Relaxed structures: Ag2AuSn

Superlattices of Ag2AuSn and Ag2AuIn were built with (0001) interfaces. Each has n planes of Sn and then n of In, and n was varied. Each stands free: its atoms and lattice relaxed, so the two kinds of layer share one in-plane lattice. The two pure crystals are given unstrained, in the same structure.

Ag2AuSn (P3m1), relaxed in TPSS (VASP):
{"group": "P3m1", "cell": {"a": 3.05, "c": 9.579}, "sites": [["Ag", "1a", 0, 0, 0.2643], ["Ag", "1b", "1/3", "2/3", 0.4999], ["Au", "1a", 0, 0, 0.739], ["Sn", "1b", "1/3", "2/3", 0.9968]]}

Ag2AuSn (P3m1), relaxed in LDA (SIESTA):
{"group": "P3m1", "cell": {"a": 2.996, "c": 9.484}, "sites": [["Ag", "1a", 0, 0, 0.2655], ["Ag", "1b", "1/3", "2/3", 0.4987], ["Au", "1a", 0, 0, 0.7368], ["Sn", "1b", "1/3", "2/3", 0.9991]]}

Ag4Au2InSn (P3m1), 1 + 1 superlattice, relaxed in PBEsol (GPAW) (doubtful: differences from other cells or methods may come from unequal k-meshes, smearings or other settings):
{"group": "P3m1", "cell": {"a": 3.005, "c": 18.931}, "sites": [["Ag", "1a", 0, 0, 0.1343], ["Ag", "1a", 0, 0, 0.6265], ["Ag", "1b", "1/3", "2/3", 0.2533], ["Ag", "1b", "1/3", "2/3", 0.7454], ["Au", "1a", 0, 0, 0.3745], ["Au", "1a", 0, 0, 0.8667], ["In", "1b", "1/3", "2/3", 0.5003], ["Sn", "1b", "1/3", "2/3", 0.9991]]}

Ag4Au2InSn (P3m1), 1 + 1 superlattice, relaxed in TPSS (VASP) (doubtful: differences from other cells or methods may come from unequal k-meshes, smearings or other settings):
{"group": "P3m1", "cell": {"a": 3.025, "c": 19.122}, "sites": [["Ag", "1a", 0, 0, 0.1338], ["Ag", "1a", 0, 0, 0.627], ["Ag", "1b", "1/3", "2/3", 0.2531], ["Ag", "1b", "1/3", "2/3", 0.7463], ["Au", "1a", 0, 0, 0.374], ["Au", "1a", 0, 0, 0.8673], ["In", "1b", "1/3", "2/3", 0.4999], ["Sn", "1b", "1/3", "2/3", 0.9986]]}

Ag4Au2InSn (P3m1), 1 + 1 superlattice, relaxed in LDA (SIESTA) (doubtful: differences from other cells or methods may come from unequal k-meshes, smearings or other settings):
{"group": "P3m1", "cell": {"a": 2.974, "c": 18.889}, "sites": [["Ag", "1a", 0, 0, 0.1346], ["Ag", "1a", 0, 0, 0.6273], ["Ag", "1b", "1/3", "2/3", 0.2529], ["Ag", "1b", "1/3", "2/3", 0.7454], ["Au", "1a", 0, 0, 0.3734], ["Au", "1a", 0, 0, 0.8662], ["In", "1b", "1/3", "2/3", 0.5005], ["Sn", "1b", "1/3", "2/3", 0.9997]]}

Ag4Au2InSn (P3m1), 2 + 2 superlattice, relaxed in r2SCAN (VASP) (doubtful: differences from other cells or methods may come from unequal k-meshes, smearings or other settings):
{"group": "P3m1", "cell": {"a": 3.055, "c": 38.018}, "sites": [["Ag", "1a", 0, 0, 0.07], ["Ag", "1a", 0, 0, 0.3154], ["Ag", "1a", 0, 0, 0.5609], ["Ag", "1a", 0, 0, 0.8155], ["Ag", "1b", "1/3", "2/3", 0.1295], ["Ag", "1b", "1/3", "2/3", 0.3751], ["Ag", "1b", "1/3", "2/3", 0.6205], ["Ag", "1b", "1/3", "2/3", 0.8749], ["Au", "1a", 0, 0, 0.1898], ["Au", "1a", 0, 0, 0.4355], ["Au", "1a", 0, 0, 0.681], ["Au", "1a", 0, 0, 0.9352], ["In", "1b", "1/3", "2/3", 0.252], ["In", "1b", "1/3", "2/3", 0.4976], ["Sn", "1b", "1/3", "2/3", 0.0009], ["Sn", "1b", "1/3", "2/3", 0.7464]]}

Ag4Au2InSn (P3m1), 2 + 2 superlattice, relaxed in PBEsol (GPAW) (doubtful: differences from other cells or methods may come from unequal k-meshes, smearings or other settings):
{"group": "P3m1", "cell": {"a": 3.019, "c": 37.544}, "sites": [["Ag", "1a", 0, 0, 0.0691], ["Ag", "1a", 0, 0, 0.315], ["Ag", "1a", 0, 0, 0.5609], ["Ag", "1a", 0, 0, 0.8151], ["Ag", "1b", "1/3", "2/3", 0.1289], ["Ag", "1b", "1/3", "2/3", 0.3747], ["Ag", "1b", "1/3", "2/3", 0.6206], ["Ag", "1b", "1/3", "2/3", 0.8746], ["Au", "1a", 0, 0, 0.1895], ["Au", "1a", 0, 0, 0.4355], ["Au", "1a", 0, 0, 0.6815], ["Au", "1a", 0, 0, 0.9354], ["In", "1b", "1/3", "2/3", 0.2521], ["In", "1b", "1/3", "2/3", 0.4981], ["Sn", "1b", "1/3", "2/3", 0.0015], ["Sn", "1b", "1/3", "2/3", 0.7474]]}

Ag4Au2InSn (P3m1), 2 + 2 superlattice, relaxed in TPSS (VASP) (doubtful: differences from other cells or methods may come from unequal k-meshes, smearings or other settings):
{"group": "P3m1", "cell": {"a": 3.038, "c": 37.952}, "sites": [["Ag", "1a", 0, 0, 0.0687], ["Ag", "1a", 0, 0, 0.315], ["Ag", "1a", 0, 0, 0.5615], ["Ag", "1a", 0, 0, 0.8151], ["Ag", "1b", "1/3", "2/3", 0.1285], ["Ag", "1b", "1/3", "2/3", 0.3749], ["Ag", "1b", "1/3", "2/3", 0.6212], ["Ag", "1b", "1/3", "2/3", 0.8748], ["Au", "1a", 0, 0, 0.189], ["Au", "1a", 0, 0, 0.4355], ["Au", "1a", 0, 0, 0.682], ["Au", "1a", 0, 0, 0.9354], ["In", "1b", "1/3", "2/3", 0.2517], ["In", "1b", "1/3", "2/3", 0.4982], ["Sn", "1b", "1/3", "2/3", 0.001], ["Sn", "1b", "1/3", "2/3", 0.7474]]}

Ag4Au2InSn (P3m1), 2 + 2 superlattice, relaxed in LDA (SIESTA) (doubtful: differences from other cells or methods may come from unequal k-meshes, smearings or other settings):
{"group": "P3m1", "cell": {"a": 2.986, "c": 37.502}, "sites": [["Ag", "1a", 0, 0, 0.0692], ["Ag", "1a", 0, 0, 0.3153], ["Ag", "1a", 0, 0, 0.5615], ["Ag", "1a", 0, 0, 0.8154], ["Ag", "1b", "1/3", "2/3", 0.1285], ["Ag", "1b", "1/3", "2/3", 0.3746], ["Ag", "1b", "1/3", "2/3", 0.6207], ["Ag", "1b", "1/3", "2/3", 0.8746], ["Au", "1a", 0, 0, 0.1888], ["Au", "1a", 0, 0, 0.435], ["Au", "1a", 0, 0, 0.6813], ["Au", "1a", 0, 0, 0.935], ["In", "1b", "1/3", "2/3", 0.2521], ["In", "1b", "1/3", "2/3", 0.4984], ["Sn", "1b", "1/3", "2/3", 0.0017], ["Sn", "1b", "1/3", "2/3", 0.7478]]}

Ag2AuIn (P3m1), relaxed in r2SCAN (VASP):
{"group": "P3m1", "cell": {"a": 3.033, "c": 9.436}, "sites": [["Ag", "1a", 0, 0, 0.2572], ["Ag", "1b", "1/3", "2/3", 0.4996], ["Au", "1a", 0, 0, 0.7446], ["In", "1b", "1/3", "2/3", 0.9986]]}

Ag2AuIn (P3m1), relaxed in TPSS (VASP):
{"group": "P3m1", "cell": {"a": 3.013, "c": 9.456}, "sites": [["Ag", "1a", 0, 0, 0.2567], ["Ag", "1b", "1/3", "2/3", 0.4993], ["Au", "1a", 0, 0, 0.7445], ["In", "1b", "1/3", "2/3", 0.9996]]}

Ag2AuIn (P3m1), relaxed in LDA (SIESTA):
{"group": "P3m1", "cell": {"a": 2.96, "c": 9.341}, "sites": [["Ag", "1a", 0, 0, 0.2579], ["Ag", "1b", "1/3", "2/3", 0.4984], ["Au", "1a", 0, 0, 0.743], ["In", "1b", "1/3", "2/3", 0.0008]]}
